Crystal record: Li2BaV2O7 (Cmcm)

The starting structure is that of Li2SrNb2O7 (Cmcm), with Nb replaced by V, and Sr replaced by Ba.

Method
VASP relaxed the atoms and the lattice in PBE+U, with PBE PAW potentials (Li_sv, O, V_pv, Ba_sv_GW), a 520 eV cutoff, Gaussian smearing of 0.05 eV, U = 3.25 eV on V d and 4×4×4 k-points along the computed cell's own vectors. r2SCAN was run once at that geometry, with no U, from the same starting spins. The spins are collinear and spin–orbit coupling is left out, so no moment has an orbital part. An atom's moment is the part within a sphere round it, so the atoms' moments needn't add up to the cell's.

Computing times, on virtual CPUs of a shared server
Method | k-points | Work | Runs | Total CPU time
PBE+U (VASP) | 4×4×4 | 1 cell of 24 atoms, relaxed | 7 | 3.6 h
r2SCAN (VASP) | 4×4×4 | 1 cell of 24 atoms, fixed geometry | 1 | 92 min
A total includes any relaxation, mostly from another method's geometry, and further runs for band edges, spin states, other properties or references, whose cells and meshes can differ.

A machine-learned potential finds that the relaxed structure, once disturbed, distorts and gains about 146 meV per atom or more. The PBE+U formation energy is against the pure elements, each relaxed by the same method but with no U on V. It includes the fitted corrections of Wang et al. (2021) that the Materials Project uses: −0.687 eV for each O and −1.700 eV for each V. In a test on known compounds, such values lay typically 0.05 eV per atom from measured enthalpies, and over 0.18 in one case of ten. It doesn't show whether the crystal is stable against other compounds.

Results
Net spin moment of the 24-atom cell: PBE+U gives 0.00 μB, r2SCAN gives 0.00 μB
Formation energy: PBE+U gives −2.523 eV/atom
Volume: PBE+U gives 10.98 Å³ per atom

In PBE+U the state given has no atom with a moment of 0.1 μB or more, and a gap at the computed k-points. Its spins started with sizes of 3 μB on V. The crystal was first relaxed from a start with parallel spins, and two other patterns of signs were then tried at that geometry. Both ended with much the same moments as the first. An order that wasn't tried may lie lower. The relaxation kept the symmetry of the atoms and their starting spins. Any distortions of under 0.02 Å were then averaged out.

Structure
The crystal is orthorhombic, Cmcm (No. 63), with a = 17.638 Å, b = 5.466 Å, c = 5.468 Å. These and the sites are of the conventional cell, and the computed one has 24 atoms.

Element | Site | Position | Spin moment in PBE+U (μB) | Spin moment in r2SCAN (μB)
Li | 8e | 0.2606, 0, 0 | 0.00 | 0.00
O | 8e | 0.3837, 0, 0 | 0.00 | 0.00
O | 8e | 0.1102, 0, 0 | 0.00 | 0.00
O | 8g | 0.2188, 0.2360, 1/4 | 0.00 | 0.00
O | 4c | 0, 0.2554, 1/4 | 0.00 | 0.00
V | 8g | 0.1195, 0.2454, 1/4 | 0.00 | 0.00
Ba | 4c | 0, 0.7469, 1/4 | 0.00 | 0.00